Relaxed structures: CrB2

A uniaxial stress strained CrB2 along [0001]. Positive strain is tensile. The atoms and the rest of the lattice relaxed, so that the only stress is the imposed one.

CrB2 (P6/mmm), spin-polarized, relaxed in PBEsol (GPAW):
{"group": "P6/mmm", "cell": {"a": 2.988, "c": 2.884}, "sites": [["B", "2d", "1/3", "2/3", 0.5], ["Cr", "1a", 0, 0, 0]]}

CrB2 (P6/mmm), spin-polarized, relaxed in rVV10 (VASP):
{"group": "P6/mmm", "cell": {"a": 3.002, "c": 2.96}, "sites": [["B", "2d", "1/3", "2/3", 0.5], ["Cr", "1a", 0, 0, 0]]}

CrB2 (P6/mmm), -1% uniaxial strain along [0001], spin-polarized, relaxed in PBEsol (GPAW):
{"group": "P6/mmm", "cell": {"a": 2.993, "c": 2.856}, "sites": [["B", "2d", "1/3", "2/3", 0.5], ["Cr", "1a", 0, 0, 0]]}

CrB2 (P6/mmm), -1% uniaxial strain along [0001], spin-polarized, relaxed in rVV10 (VASP):
{"group": "P6/mmm", "cell": {"a": 3.008, "c": 2.931}, "sites": [["B", "2d", "1/3", "2/3", 0.5], ["Cr", "1a", 0, 0, 0]]}

CrB2 (P6/mmm), -0.5% uniaxial strain along [0001], spin-polarized, relaxed in PBEsol (GPAW):
{"group": "P6/mmm", "cell": {"a": 2.99, "c": 2.87}, "sites": [["B", "2d", "1/3", "2/3", 0.5], ["Cr", "1a", 0, 0, 0]]}

CrB2 (P6/mmm), -0.5% uniaxial strain along [0001], spin-polarized, relaxed in rVV10 (VASP):
{"group": "P6/mmm", "cell": {"a": 3.005, "c": 2.945}, "sites": [["B", "2d", "1/3", "2/3", 0.5], ["Cr", "1a", 0, 0, 0]]}

CrB2 (P6/mmm), +0.5% uniaxial strain along [0001], spin-polarized, relaxed in PBEsol (GPAW):
{"group": "P6/mmm", "cell": {"a": 2.985, "c": 2.899}, "sites": [["B", "2d", "1/3", "2/3", 0.5], ["Cr", "1a", 0, 0, 0]]}

CrB2 (P6/mmm), +0.5% uniaxial strain along [0001], spin-polarized, relaxed in rVV10 (VASP):
{"group": "P6/mmm", "cell": {"a": 3.0, "c": 2.975}, "sites": [["B", "2d", "1/3", "2/3", 0.5], ["Cr", "1a", 0, 0, 0]]}

CrB2 (P6/mmm), +1% uniaxial strain along [0001], spin-polarized, relaxed in PBEsol (GPAW):
{"group": "P6/mmm", "cell": {"a": 2.982, "c": 2.913}, "sites": [["B", "2d", "1/3", "2/3", 0.5], ["Cr", "1a", 0, 0, 0]]}

CrB2 (P6/mmm), +1% uniaxial strain along [0001], spin-polarized, relaxed in rVV10 (VASP):
{"group": "P6/mmm", "cell": {"a": 2.997, "c": 2.99}, "sites": [["B", "2d", "1/3", "2/3", 0.5], ["Cr", "1a", 0, 0, 0]]}

CrB2 (P6/mmm), +1% uniaxial strain along [0001], other dimensions held, spin-polarized, relaxed in PBEsol (GPAW):
{"group": "P6/mmm", "cell": {"a": 2.988, "c": 2.913}, "sites": [["B", "2d", "1/3", "2/3", 0.5], ["Cr", "1a", 0, 0, 0]]}

CrB2 (P6/mmm), +1% uniaxial strain along [0001], other dimensions held, spin-polarized, relaxed in rVV10 (VASP):
{"group": "P6/mmm", "cell": {"a": 3.002, "c": 2.99}, "sites": [["B", "2d", "1/3", "2/3", 0.5], ["Cr", "1a", 0, 0, 0]]}
